CuGeF6 (P-31c)

The starting structure is a calculated one from the Alexandria database (agm005745207).

Method
We optimised the atoms and lattice with plane-wave r2SCAN in our DFT code, keeping the symmetry. For comparison we relaxed it with PBEsol (our DFT code) and the machine-learned potential SevenNet-0.

Computing times, on virtual CPUs of a shared AMD EPYC server
Method | k-points | One run
r2SCAN (our DFT code) | 8×8×4 | 1.9 min on 1 CPU
r2SCAN (VASP) | 8×8×4 | not given
PBEsol (our DFT code) | 8×8×4 | 1.9 min on 1 CPU
TASK (VASP) | 8×8×4 | not given
r2SCAN (our DFT code, second run) | 8×8×4 | 52 s on 2 CPUs
r2SCANh (VASP) | 5×5×2 | not given
SevenNet-0 | n/a | under 1 s on 1 CPU
PBEsol+DMFT (w2dynamics) | 8×8×4 | not given
One run is the wall time to compute the 16-atom cell from scratch, at fixed geometry with those k-points, plus any analysis of its bands, orbitals and charges, which differs between methods. DMFT's k-points and times are for primitive cells, which can have fewer atoms, and one run covers its bands and all the iterations of its loop.

A machine-learned potential finds that this structure, once disturbed, distorts and gains at least 12 meV per atom. r2SCAN often misses the gap of magnetic compounds like this one. Bulk CuGeF6 was computed with parallel spins. At its relaxed geometry under PBEsol, one antiparallel start ends about 40 meV per magnetic atom higher, and no other order was tried.

Properties
Formation energy (eV/atom): r2SCAN gives −2.295, PBEsol gives −2.046, SevenNet-0 gives −2.013
Spin moment per atom (μB): r2SCAN gives 0.12, PBEsol gives 0.12
Volume per atom (Å³): r2SCAN gives 11.27, PBEsol gives 11.44, SevenNet-0 gives 12.13

It has no band gap in r2SCAN. The hybrid HSE06 in our DFT code has no result, as its electronic state failed the program's own checks. The hybrid HSE06 in the program VASP has no result, as it failed a test of convergence. Dynamical mean-field theory (PBEsol+DMFT in w2dynamics; U = 9.4 eV and J = 0.98 eV on Cu d; a static U of 12 eV on F p) describes the paramagnet at 600 K. Such results depend on U and J. The paramagnet is an insulator, but the Monte Carlo doesn't settle the size of its gap. It has unscreened d moments of up to 1.0 μB.

Stability
At 0 K, SevenNet-0 finds it unstable against strain.

Structure
The crystal is trigonal (P-31c). Its primitive cell in extended XYZ format, in Å:
16
Lattice="4.811 0 0 -2.4055 4.1664 0 0 0 8.997" pbc="T T T"
F -0.675 1.31 1.045
F 3.08 2.857 7.952
F 1.609 2.927 1.045
F 0.797 1.239 7.952
F -0.934 4.096 1.045
F 3.339 0.07 7.952
F 0.934 4.096 3.454
F 1.472 0.07 5.543
F 0.675 1.31 3.454
F 1.731 2.857 5.543
F -1.609 2.927 3.454
F 4.014 1.239 5.543
Cu 0 2.778 2.249
Cu 2.405 1.389 6.748
Ge 0 0 0
Ge 0 0 4.499